InCoF6 (R-3)

The starting structure is a calculated one, made by putting other elements into a structure from the Materials Project or the Crystallography Open Database and relaxing it with the learned potential PET-OMat.

The geometry is from r2SCAN (VASP, 520 eV cutoff) under symmetry constraints. Single-point runs followed with PBEsol+SOC (VASP). Values from PBEsol (VASP) follow a separate relaxation.

Computing times, on virtual CPUs of a shared Intel Xeon server
Method | k-points | One run
r2SCAN (VASP) | 9×9×9 | not given
PBEsol (VASP) | 9×9×9 | not given
PBEsol+SOC (VASP) | 9×9×9 | not given
rMS-RPBEl (VASP) | 9×9×9 | not given
HSE06 (VASP) | 5×5×5 | not given
RPA@r2SCAN (VASP) | n/a | not given
PBEsol+DMFT (w2dynamics) | 8×8×8 | 9.9 min on 8 CPUs
One run is the wall time to compute the 8-atom cell from scratch, at fixed geometry with those k-points, plus any analysis of its bands, orbitals and charges, which differs between methods. The RPA's time for a cell covers about twenty starts of its program, on the primitive cell and several k-meshes, which count as one run. DMFT's k-points and times are for primitive cells, which can have fewer atoms, and one run covers its bands and all the iterations of its loop.

r2SCAN often misses the gap of magnetic compounds like this one. The density of states is a broadened average over interpolated bands, and can be 20% or more from the value at the Fermi level itself. The spins were started parallel, and another order may lie lower. The k-mesh alone can make changes of about 3% in the density of states, so its trend here is hardly resolved. A review of the runs doubts the density of states, as the average over energy may be far from the value at the Fermi level itself, and can even change the other way.

data_InCoF6
_symmetry_space_group_name_H-M 'R-3'
_symmetry_Int_Tables_number 148
_cell_length_a 5.064
_cell_length_b 5.064
_cell_length_c 13.943
_cell_angle_alpha 90
_cell_angle_beta 90
_cell_angle_gamma 120
loop_
_atom_site_label
_atom_site_fract_x
_atom_site_fract_y
_atom_site_fract_z
F1 0.0176 0.3147 0.0797
Co1 0 0 0
In1 0 0 0.5

At 0 K, the machine-learned potential PET-OMat-S finds it unstable, with imaginary vibration at the zone centre (down to 147i cm⁻¹). The RPA's numerical error is about 5 meV per atom in a crystal with a clear gap and 15 in one without (40 in a magnetic metal), or at times three times that, so it doesn't resolve smaller differences. Its formation energies count from magnetic elements whose own energies can be 0.1 to 0.2 eV per atom off. In RPA@r2SCAN (VASP), at the r2SCAN geometry, this crystal's formation energy from the elements is −2.339 eV/atom.

Formation energy (eV/atom): r2SCAN gives −2.437, PBEsol gives −2.080
Spin moment per atom (μB): r2SCAN gives 0.50, PBEsol gives 0.50, PBEsol+SOC gives 0.50
Volume per atom (Å³): r2SCAN gives 12.90, PBEsol gives 13.18
Density of states at E_F (states/eV per atom): r2SCAN gives 0.65, PBEsol gives 0.78, PBEsol+SOC gives 0.77

It has no band gap in r2SCAN, and the states at the Fermi level are mainly Co d. Dynamical mean-field theory (PBEsol+DMFT in w2dynamics; U = 8.1 eV and J = 0.88 eV on Co d; a static U of 12 eV on F p) describes the paramagnet at 600 K. Such results depend on U and J, and a gap is typically 0.6 eV off. The paramagnet is an insulator, whose states are 90% Co d just below the gap and 97% just above. It has a gap of about 4.7 eV and unscreened d moments of up to 3.8 μB.